Computed properties of BaIn3Bi (I4mm)

The starting structure is a calculated one from the Alexandria database (agm005809057).

How was it computed?
Structure relaxed by PBEsol in our DFT code. Also run on that structure: the hybrid HSE06 (our DFT code). Relaxed separately: the machine-learned potential PET-OMAD-S and r2SCAN (our DFT code).

Computing times, on virtual CPUs of a shared AMD EPYC server
Method | k-points | One run
PBEsol (our DFT code) | 8×8×8 | 47 s on 1 CPU
r2SCAN (our DFT code) | 8×8×8 | 42 s on 1 CPU
OFR2 (VASP) | 8×8×8 | not given
HISS (our DFT code) | 8×8×8 | 58 s on 8 CPUs
HSE06 (our DFT code) | 8×8×8 | 66 s on 8 CPUs
PET-OMAD-S | n/a | under 1 s on 1 CPU
One run is the wall time to compute the 5-atom cell from scratch, at fixed geometry with those k-points, plus any analysis of its bands, orbitals and charges, which differs between methods.

HSE06 tends to make a metal's bands too wide and its moments too large, so a GGA is often nearer to measurement. The density of states is a broadened average over interpolated bands, and can be 20% or more from the value at the Fermi level itself.

What does the calculation predict?
Method | Formation energy (eV/atom) | Volume per atom (Å³) | Density of states at E_F (states/eV per atom) | Highest phonon at Γ (cm⁻¹)
PBEsol | −0.341 | 31.91 | 0.45 | 135
HSE06 | n/a | n/a | 0.34 | n/a
PET-OMAD-S | −0.345 | 32.29 | n/a | 125
r2SCAN | −0.427 | 33.14 | 0.38 | 137

It has no band gap in PBEsol. It has none in HISS or HSE06 either.

What is known of its stability?
At 0 K, PBEsol finds almost no stiffness against one strain.

Where are the atoms?
The crystal is tetragonal (I4mm). Its primitive cell in fractional coordinates:
a, b, c = 4.88, 4.88, 7.536 Å; α, β, γ = 108.89°, 108.89°, 90°
In 0.6268 0.6268 0.2536
In 0.748 0.248 0.4961
In 0.248 0.748 0.4961
Ba 0.0017 0.0017 0.0033
Bi 0.4007 0.4007 0.8013